Relaxed structures: Fe6CoPt

In Fe6CoPt, one Pt atom in 4 was replaced by Ag or Au. All runs used one cell of 32 atoms, in which the atoms and the lattice relaxed.

Fe6CoPt (Pmmm), spin-polarized, relaxed in PBEsol:
{"group": "Pmmm", "cell": {"a": 2.858, "b": 4.084, "c": 8.104}, "sites": [["Co", "1h", 0.5, 0.5, 0.5], ["Fe", "1a", 0, 0, 0], ["Fe", "1c", 0, 0, 0.5], ["Fe", "2r", 0, 0.5, 0.2644], ["Fe", "2s", 0.5, 0, 0.2527], ["Pt", "1f", 0.5, 0.5, 0]]}

Ag substituting for Pt in Fe6CoPt (Pmmm), 1 in 4, spin-polarized, relaxed in PBEsol:
{"group": "Fmmm", "cell": {"a": 8.132, "b": 11.553, "c": 16.133}, "sites": [["Ag", "4a", 0, 0, 0], ["Co", "8c", 0, 0.25, 0.25], ["Co", "8i", 0, 0, 0.2497], ["Fe", "16j", 0.25, 0.25, 0.1263], ["Fe", "16k", 0.25, 0.1252, 0.25], ["Fe", "16m", 0, 0.1246, 0.3676], ["Fe", "16m", 0, 0.1254, 0.132], ["Fe", "16n", 0.2497, 0, 0.1263], ["Fe", "16o", 0.2497, 0.1256, 0], ["Pt", "4b", 0, 0, 0.5], ["Pt", "8h", 0, 0.2486, 0.5]]}

Ag substituting for Pt in Fe6CoPt (Pmmm), 1 in 4, spin-polarized, relaxed in r2SCAN:
{"group": "Fmmm", "cell": {"a": 8.257, "b": 11.65, "c": 16.375}, "sites": [["Ag", "4a", 0, 0, 0], ["Co", "8c", 0, 0.25, 0.25], ["Co", "8i", 0, 0, 0.2501], ["Fe", "16j", 0.25, 0.25, 0.1262], ["Fe", "16k", 0.25, 0.1252, 0.25], ["Fe", "16m", 0, 0.1249, 0.368], ["Fe", "16m", 0, 0.1251, 0.1319], ["Fe", "16n", 0.2495, 0, 0.1261], ["Fe", "16o", 0.2499, 0.1254, 0], ["Pt", "4b", 0, 0, 0.5], ["Pt", "8h", 0, 0.2493, 0.5]]}

Au substituting for Pt in Fe6CoPt (Pmmm), 1 in 4, spin-polarized, relaxed in PBEsol:
{"group": "Fmmm", "cell": {"a": 8.121, "b": 11.629, "c": 16.094}, "sites": [["Au", "4a", 0, 0, 0], ["Co", "8c", 0, 0.25, 0.25], ["Co", "8i", 0, 0, 0.2495], ["Fe", "16j", 0.25, 0.25, 0.1264], ["Fe", "16k", 0.25, 0.1249, 0.25], ["Fe", "16m", 0, 0.1241, 0.3673], ["Fe", "16m", 0, 0.1266, 0.1321], ["Fe", "16n", 0.2492, 0, 0.1261], ["Fe", "16o", 0.2496, 0.1264, 0], ["Pt", "4b", 0, 0, 0.5], ["Pt", "8h", 0, 0.2466, 0.5]]}

Au substituting for Pt in Fe6CoPt (Pmmm), 1 in 4, spin-polarized, relaxed in r2SCAN:
{"group": "Fmmm", "cell": {"a": 8.234, "b": 11.748, "c": 16.342}, "sites": [["Au", "4a", 0, 0, 0], ["Co", "8c", 0, 0.25, 0.25], ["Co", "8i", 0, 0, 0.2495], ["Fe", "16j", 0.25, 0.25, 0.1263], ["Fe", "16k", 0.25, 0.1247, 0.25], ["Fe", "16m", 0, 0.1241, 0.3677], ["Fe", "16m", 0, 0.1269, 0.1321], ["Fe", "16n", 0.2491, 0, 0.1259], ["Fe", "16o", 0.25, 0.1264, 0.5], ["Pt", "4b", 0, 0, 0.5], ["Pt", "8h", 0, 0.2468, 0.5]]}
